Tetragonal Al3PtAu2 from first principles

This crystal was modelled from Sc3PtNi2 (P4/mmm) by replacing Ni by Au, then replacing Sc by Al.

Structure relaxed by r2SCAN in our DFT code. Relaxed separately: the hybrid HSE06 (our DFT code), the machine-learned potential MACE-MPA-0 and LDA (our DFT code).

Computing times, on virtual CPUs of a shared AMD EPYC server
Method | k-points | One run
r2SCAN (our DFT code) | 11×11×4 | 30 s on 1 CPU
r2SCAN (VASP) | 11×11×4 | not given
LDA (our DFT code) | 11×11×4 | 15 s on 1 CPU
r2SCAN (our DFT code, second run) | 11×11×4 | 26 s on 1 CPU
OFR2 (VASP) | 11×11×4 | not given
HSE06 (our DFT code) | 9×9×3 | 46 s on 2 CPUs
MACE-MPA-0 | n/a | under 1 s on 1 CPU
One run is the wall time to compute the 6-atom cell from scratch, at fixed geometry with those k-points, plus any analysis of its bands, orbitals and charges, which differs between methods.

A machine-learned potential finds that this structure, once disturbed, distorts and gains at least 42 meV per atom. HSE06 tends to make a metal's bands too wide and its moments too large, so a GGA is often nearer to measurement. The density of states is a broadened average over interpolated bands, and can be 20% or more from the value at the Fermi level itself.

data_Al3PtAu2
_symmetry_space_group_name_H-M 'P4/mmm'
_symmetry_Int_Tables_number 123
_cell_length_a 3.137
_cell_length_b 3.137
_cell_length_c 9.448
_cell_angle_alpha 90
_cell_angle_beta 90
_cell_angle_gamma 90
loop_
_atom_site_label
_atom_site_fract_x
_atom_site_fract_y
_atom_site_fract_z
Al1 0 0 0
Al2 0 0 0.3457
Au1 0.5 0.5 0.1706
Pt1 0.5 0.5 0.5

Property | r2SCAN | HSE06 | MACE-MPA-0 | LDA
Formation energy (eV/atom) | −0.499 | −0.544 | −0.492 | −0.535
Volume per atom (Å³) | 15.50 | 15.49 | 15.73 | 15.04
Density of states at E_F (states/eV per atom) | 0.24 | 0.23 | n/a | 0.27
Highest phonon at Γ (cm⁻¹) | n/a | 322 | 271 | 315

It has no band gap in r2SCAN. It has none in HSE06 either. RPA@r2SCAN in the program VASP has no result, as it didn't converge within the allowed steps.

At 0 K, LDA finds no imaginary vibration at the zone centre, though MACE-MPA-0 finds it unstable against strain.